Relaxed structures: BaTiNiAs2

The outermost plane of Ti on both faces of a (100) film of BaTiNiAs2 was replaced by Zr, Hf or Ta. The film has 30 atoms in its cell. They relaxed, at the in-plane lattice that an earlier step gave it.

A (100) film of BaTiNiAs2, about 12 Å thick, spin-polarized, relaxed in PBEsol:
30
Lattice="3.9866 0 0 0 13.1427 0 0 0 22.9663" pbc="T T F"
As 1.993 10.631 6.348
As 1.993 2.007 6.505
Ti 0 3.392 6.644
Ba 1.993 6.865 6.577
Ni 0 9.627 6.941
Ba 0 12.92 7.954
Ni 1.993 3.578 8.388
As 0 4.992 8.495
Ti 1.993 9.721 8.647
As 0 8.263 8.828
As 1.993 1.968 10.237
Ti 0 3.393 10.368
As 1.993 11.298 10.497
Ni 0 9.868 10.639
Ba 1.993 6.619 10.803
Ba 0 0.048 12.164
Ni 1.993 3.297 12.327
As 0 4.726 12.469
Ti 1.993 9.964 12.598
As 0 8.54 12.729
As 1.993 1.691 14.139
Ti 0 3.149 14.32
As 1.993 11.563 14.471
Ni 0 10.149 14.578
Ba 1.993 6.349 15.013
Ni 1.993 3.055 16.025
Ti 1.993 9.964 16.323
Ba 0 0.293 16.39
As 0 8.578 16.461
As 0 4.06 16.618

A (100) film of BaTiNiAs2, about 12 Å thick, spin-polarized, relaxed in r2SCAN (doubtful):
30
Lattice="3.9866 0 0 0 13.1427 0 0 0 22.9663" pbc="T T F"
As 1.993 2.041 6.276
As 1.993 10.675 6.288
Ti 0 3.429 6.446
Ba 1.993 6.862 6.488
Ni 0 9.674 6.875
Ba 0 13.043 7.875
Ni 1.993 3.5 8.268
As 0 4.914 8.398
Ti 1.993 9.756 8.593
As 0 8.299 8.777
As 1.993 1.923 10.179
Ti 0 3.363 10.309
As 1.993 11.236 10.527
Ni 0 9.819 10.68
Ba 1.993 6.609 10.766
Ba 0 0.037 12.2
Ni 1.993 3.248 12.286
As 0 4.664 12.44
Ti 1.993 9.934 12.657
As 0 8.494 12.787
As 1.993 1.727 14.189
Ti 0 3.184 14.373
As 1.993 11.485 14.568
Ni 0 10.072 14.699
Ba 1.993 6.471 15.091
Ni 1.993 3.103 16.091
Ba 0 0.291 16.478
Ti 1.993 10 16.521
As 0 4.104 16.678
As 0 8.612 16.69

A (100) film of BaTiNiAs2, about 12 Å thick, with Zr for the outermost Ti, spin-polarized, relaxed in PBEsol:
30
Lattice="3.9866 0 0 0 13.1427 0 0 0 23.2661" pbc="T T F"
Zr 0 3.467 6.523
As 1.993 10.658 6.539
As 1.993 1.87 6.651
Ba 1.993 6.998 6.674
Ni 0 9.643 7.13
Ba 0 12.909 8.163
Ni 1.993 3.548 8.477
As 0 4.991 8.582
Ti 1.993 9.723 8.832
As 0 8.263 9.004
As 1.993 1.953 10.345
Ti 0 3.386 10.453
As 1.993 11.269 10.706
Ni 0 9.848 10.834
Ba 1.993 6.616 10.943
Ba 0 0.045 12.323
Ni 1.993 3.276 12.433
As 0 4.697 12.56
Ti 1.993 9.957 12.813
As 0 8.525 12.921
As 1.993 1.692 14.262
Ti 0 3.152 14.434
As 1.993 11.563 14.685
Ni 0 10.119 14.789
Ba 1.993 6.337 15.103
Ni 1.993 3.071 16.136
Ba 0 0.426 16.592
As 0 8.441 16.615
As 0 4.087 16.727
Zr 1.993 10.039 16.743

A (100) film of BaTiNiAs2, about 12 Å thick, with Zr for the outermost Ti, spin-polarized, relaxed in r2SCAN (doubtful):
30
Lattice="3.9866 0 0 0 13.1427 0 0 0 23.2661" pbc="T T F"
As 1.993 1.902 6.422
Zr 0 3.512 6.377
Ba 1.993 6.965 6.546
As 1.993 10.674 6.458
Ni 0 9.684 7.049
Ba 0 13.016 8.078
Ni 1.993 3.475 8.376
As 0 4.919 8.52
Ti 1.993 9.753 8.768
As 0 8.299 8.942
As 1.993 1.923 10.307
Ti 0 3.366 10.429
As 1.993 11.228 10.704
Ba 1.993 6.61 10.904
Ni 0 9.815 10.852
Ba 0 0.038 12.363
Ni 1.993 3.244 12.414
As 0 4.657 12.562
Ti 1.993 9.938 12.837
As 0 8.494 12.959
As 1.993 1.727 14.324
Ti 0 3.181 14.498
As 1.993 11.491 14.746
Ni 0 10.046 14.89
Ba 1.993 6.445 15.188
Ni 1.993 3.113 16.218
Ba 0 0.393 16.72
As 0 4.103 16.808
As 0 8.473 16.845
Zr 1.993 10.083 16.89

A (100) film of BaTiNiAs2, about 12 Å thick, with Hf for the outermost Ti, spin-polarized, relaxed in PBEsol:
30
Lattice="3.9866 0 0 0 13.1427 0 0 0 23.2661" pbc="T T F"
As 1.993 10.641 6.527
As 1.993 1.871 6.6
Hf 0 3.453 6.613
Ba 1.993 6.958 6.679
Ni 0 9.628 7.124
Ba 0 12.903 8.137
Ni 1.993 3.555 8.463
As 0 5.021 8.625
Ti 1.993 9.715 8.824
As 0 8.261 9.008
As 1.993 1.968 10.34
Ti 0 3.398 10.474
As 1.993 11.281 10.682
Ni 0 9.859 10.83
Ba 1.993 6.628 10.965
Ba 0 0.057 12.302
Ni 1.993 3.288 12.436
As 0 4.709 12.584
Ti 1.993 9.97 12.792
As 0 8.539 12.926
As 1.993 1.69 14.258
Ti 0 3.144 14.442
As 1.993 11.593 14.641
Ni 0 10.127 14.804
Ba 1.993 6.331 15.129
Ni 1.993 3.057 16.142
Ba 0 0.387 16.587
As 0 4.07 16.739
As 0 8.443 16.666
Hf 1.993 10.024 16.653

A (100) film of BaTiNiAs2, about 12 Å thick, with Hf for the outermost Ti, spin-polarized, relaxed in r2SCAN (doubtful):
30
Lattice="3.9866 0 0 0 13.1427 0 0 0 23.2661" pbc="T T F"
As 1.993 1.913 6.377
As 1.993 10.662 6.449
Hf 0 3.498 6.464
Ba 1.993 6.918 6.555
Ni 0 9.67 7.042
Ba 0 13.013 8.052
Ni 1.993 3.488 8.354
As 0 4.95 8.562
Ti 1.993 9.746 8.759
As 0 8.298 8.946
As 1.993 1.934 10.296
Ti 0 3.375 10.446
As 1.993 11.235 10.685
Ba 1.993 6.621 10.924
Ni 0 9.823 10.852
Ba 0 0.05 12.342
Ni 1.993 3.251 12.414
As 0 4.663 12.581
Ti 1.993 9.946 12.82
As 0 8.506 12.97
As 1.993 1.726 14.32
Ti 0 3.175 14.507
As 1.993 11.521 14.704
Ni 0 10.059 14.912
Ba 1.993 6.442 15.215
Ni 1.993 3.099 16.224
Ba 0 0.346 16.711
As 0 4.09 16.818
Hf 1.993 10.069 16.802
As 0 8.484 16.889

A (100) film of BaTiNiAs2, about 12 Å thick, with Ta for the outermost Ti, spin-polarized, relaxed in PBEsol:
30
Lattice="3.9866 0 0 0 13.1427 0 0 0 23.2661" pbc="T T F"
As 1.993 2.026 6.563
As 1.993 10.691 6.551
Ba 1.993 6.893 6.655
Ta 0 3.514 6.778
Ni 0 9.602 7.135
Ba 0 12.913 8.043
Ni 1.993 3.591 8.471
As 0 5.063 8.699
Ti 1.993 9.676 8.8
As 0 8.213 8.997
As 1.993 1.939 10.315
Ti 0 3.364 10.486
As 1.993 11.23 10.667
Ni 0 9.803 10.841
Ba 1.993 6.623 11.016
Ba 0 0.052 12.25
Ni 1.993 3.232 12.425
As 0 4.659 12.599
Ti 1.993 9.935 12.78
As 0 8.51 12.951
As 1.993 1.642 14.269
Ti 0 3.104 14.466
As 1.993 11.634 14.567
Ni 0 10.163 14.795
Ba 1.993 6.342 15.223
Ni 1.993 3.031 16.131
Ta 1.993 10.086 16.489
Ba 0 0.321 16.611
As 0 4.12 16.715
As 0 8.597 16.703

A (100) film of BaTiNiAs2, about 12 Å thick, with Ta for the outermost Ti, spin-polarized, relaxed in r2SCAN (doubtful):
30
Lattice="3.9866 0 0 0 13.1427 0 0 0 23.2661" pbc="T T F"
As 1.993 2.07 6.359
Ta 0 3.568 6.54
As 1.993 10.705 6.491
Ba 1.993 6.927 6.569
Ni 0 9.649 7.077
Ba 0 13.014 7.952
Ni 1.993 3.517 8.34
As 0 4.965 8.568
Ti 1.993 9.722 8.768
As 0 8.256 8.954
As 1.993 1.889 10.253
Ti 0 3.326 10.417
As 1.993 11.172 10.722
Ni 0 9.754 10.887
Ba 1.993 6.608 10.971
Ba 0 0.036 12.295
Ni 1.993 3.183 12.38
As 0 4.601 12.544
Ti 1.993 9.897 12.849
As 0 8.46 13.013
As 1.993 1.684 14.312
Ti 0 3.151 14.498
As 1.993 11.537 14.698
Ni 0 10.088 14.926
Ba 1.993 6.443 15.314
Ni 1.993 3.078 16.189
Ba 0 0.356 16.697
Ta 1.993 10.139 16.726
As 0 4.134 16.775
As 0 8.641 16.907
